Crystal record: Al2InGaNSb3 (Amm2)

Al2InGaNSb3 was built from In3GaPSb3 (Amm2; itself made from InSb by substitution) by replacing 66.7% of the In by Al in an ordered pattern, then replacing P by N.

We optimised the atoms and lattice with plane-wave r2SCAN in our DFT code, keeping the symmetry. For comparison we relaxed it with the hybrid HSE06 (VASP) and PBEsol (our DFT code).

Computing times, on virtual CPUs of a shared AMD EPYC server
Method | k-points | One run
r2SCAN (our DFT code) | 6×4×4 | 58 s on 1 CPU
r2SCAN (VASP) | 6×4×4 | not given
PBEsol (our DFT code) | 6×4×4 | 36 s on 1 CPU
r2SCAN+SOC (our DFT code) | 6×4×4 | 2 min on 8 CPUs
HSE06 (VASP) | 4×2×2 | not given
HISS+SOC (our DFT code) | 4×2×2 | 3.8 min on 2 CPUs
One run is the wall time to compute the 8-atom cell from scratch, at fixed geometry with those k-points, plus any analysis of its bands, orbitals and charges, which differs between methods. Semilocal runs correct the energies, forces and stresses of HSE06 (VASP) and HISS+SOC (our DFT code) for a coarse k-mesh, and a single run's time leaves them out.

An atom moved by 1.3 Å as the cell relaxed, so its bonds may not be those that it was built with. The cell's proportions changed by 38% as it relaxed. A machine-learned potential finds that this structure, once disturbed, distorts and gains at least 51 meV per atom. Spin-orbit coupling is left out of the properties listed below, though the crystal holds Sb. The HSE06 k-mesh is coarse, which can put its gap about 0.1 eV off.

The crystal is orthorhombic (Amm2). Its primitive cell in POSCAR format:
Al2InGaNSb3
1.0
4.3654 0 0
0 3.5805 7.05
0 -3.5805 7.05
N Ga Al In Sb
1 1 2 1 3
Direct
0 0.3223 0.3223
0.5 0.398 0.398
0 0.4958 0.0426
0 0.0426 0.4958
0.5 0.0197 0.0197
0.5 0.8644 0.4595
0 0.8978 0.8978
0.5 0.4595 0.8644

Band gap (eV): r2SCAN gives 0.26, HSE06 gives 0.62, PBEsol gives 0.00
Formation energy (eV/atom): r2SCAN gives −0.086, HSE06 gives −0.078, PBEsol gives 0.009
Volume per atom (Å³): r2SCAN gives 27.55, HSE06 gives 27.45, PBEsol gives 26.97
Harmonic-mean hole mass (m_e): HSE06 gives 0.44

VdW-DF2 in the program VASP disagrees on the volume per atom, giving 30.79 Å³. SCAN in the program VASP has no result, as its relaxation didn't settle in 14 steps.

At 0 K, r2SCAN finds it unstable, with imaginary vibration at the zone centre (down to 232i cm⁻¹).